HfAuCd2 (F-43m)

This crystal was modelled from HfPdZn2 (F-43m) by replacing Pd by Au, then replacing Zn by Cd.

r2SCAN: meta-GGA DFT (our DFT code), gave the structure
HSE06: hybrid DFT (our DFT code), relaxed for itself
PBEsol: plane-wave DFT (GPAW), relaxed for itself
RPA@r2SCAN: random-phase approximation (VASP), at the r2SCAN geometry

Computing times, on virtual CPUs of a shared AMD EPYC server
Method | k-points | One run
r2SCAN (our DFT code) | 9×9×9 | not given
r2SCAN (GPAW) | 9×9×9 | 3.6 min on 1 CPU
PBEsol (GPAW) | 9×9×9 | 73 s on 1 CPU
SCAN (GPAW) | 9×9×9 | 1.9 min on 2 CPUs
HSE06 (our DFT code) | 7×7×7 | not given
RPA@r2SCAN (VASP) | n/a | not given
One run is the wall time to compute the 4-atom cell from scratch, at fixed geometry with those k-points, plus any analysis of its bands, orbitals and charges, which differs between methods. The RPA's time for a cell covers about twenty starts of its program, on the primitive cell and several k-meshes, which count as one run.

The RPA's numerical error is about 5 meV per atom in a crystal with a clear gap and 15 in one without, or at times three times that, so it doesn't resolve smaller differences. The Fermi velocity is from interpolated bands, which at times puts it 10 to 20% too low. HSE06 tends to make a metal's bands too wide and its moments too large, so a GGA is often nearer to measurement. The density of states is a broadened average over interpolated bands, and can be 20% or more from the value at the Fermi level itself.

The crystal is cubic (F-43m). Its primitive cell in POSCAR format:
HfAuCd2
1.0
0 3.3863 3.3863
3.3863 0 3.3863
3.3863 3.3863 0
Cd Au Hf
2 1 1
Direct
0.5 0.5 0.5
0.25 0.25 0.25
0.75 0.75 0.75
0 0 0

Property | Method and value
Formation energy (eV/atom) | r2SCAN gives −0.174, HSE06 gives −0.162, PBEsol gives −0.216, RPA@r2SCAN gives −0.151
Volume per atom (Å³) | r2SCAN gives 19.42, HSE06 gives 19.63, PBEsol gives 18.94
Bulk modulus (GPa) | HSE06 gives 111
Density of states at E_F (states/eV per atom) | r2SCAN gives 0.37, HSE06 gives 0.35, PBEsol gives 0.38
Shear modulus (GPa) | HSE06 gives 31
Highest phonon at Γ (cm⁻¹) | r2SCAN gives 140, HSE06 gives 141, PBEsol gives 143
Mean Fermi velocity (10⁵ m/s) | r2SCAN gives 6.7, HSE06 gives 7.0, PBEsol gives 6.4

It has no band gap in r2SCAN. It has none in HSE06 either.

At 0 K, r2SCAN finds no imaginary vibration at the zone centre.